Relaxed structures: Ba2TiSnO6

In Ba2TiSnO6, every Ba atom was replaced by Ca, Sr or Pb. Each began in the structure of Ba2TiSnO6, and the atoms and the lattice relaxed within its symmetry.

Ba2TiSnO6 (P4/mmm), unstable to distortion according to a learned potential, relaxed in LDA (VASP):
{"group": "P4/mmm", "cell": {"a": 5.685, "c": 4.038}, "sites": [["Ba", "2e", 0, 0.5, 0.5], ["O", "1b", 0, 0, 0.5], ["O", "1d", 0.5, 0.5, 0.5], ["O", "4j", 0.2431, 0.2431, 0], ["Sn", "1c", 0.5, 0.5, 0], ["Ti", "1a", 0, 0, 0]]}

Ca2TiSnO6 (P4/mmm), unstable to distortion according to a learned potential, relaxed in LDA (VASP):
{"group": "P4/mmm", "cell": {"a": 5.51, "c": 3.913}, "sites": [["Ca", "2e", 0, 0.5, 0.5], ["O", "1b", 0, 0, 0.5], ["O", "1d", 0.5, 0.5, 0.5], ["O", "4j", 0.2438, 0.2438, 0], ["Sn", "1c", 0.5, 0.5, 0], ["Ti", "1a", 0, 0, 0]]}

Sr2TiSnO6 (P4/mmm), unstable to distortion according to a learned potential, relaxed in LDA (VASP):
{"group": "P4/mmm", "cell": {"a": 5.573, "c": 3.958}, "sites": [["O", "1b", 0, 0, 0.5], ["O", "1d", 0.5, 0.5, 0.5], ["O", "4j", 0.2436, 0.2436, 0], ["Sn", "1c", 0.5, 0.5, 0], ["Sr", "2e", 0, 0.5, 0.5], ["Ti", "1a", 0, 0, 0]]}

Pb2TiSnO6 (P4/mmm), unstable to distortion according to a learned potential, relaxed in LDA (VASP):
{"group": "P4/mmm", "cell": {"a": 5.599, "c": 3.982}, "sites": [["O", "1b", 0, 0, 0.5], ["O", "1d", 0.5, 0.5, 0.5], ["O", "4j", 0.2435, 0.2435, 0], ["Pb", "2e", 0, 0.5, 0.5], ["Sn", "1c", 0.5, 0.5, 0], ["Ti", "1a", 0, 0, 0]]}

Pb2TiSnO6 (P4/mmm), held on the lattice of Ba2TiSnO6, relaxed in LDA (VASP):
{"group": "P4/mmm", "cell": {"a": 5.685, "c": 4.038}, "sites": [["O", "1b", 0, 0, 0.5], ["O", "1d", 0.5, 0.5, 0.5], ["O", "4j", 0.2434, 0.2434, 0], ["Pb", "2e", 0, 0.5, 0.5], ["Sn", "1c", 0.5, 0.5, 0], ["Ti", "1a", 0, 0, 0]]}
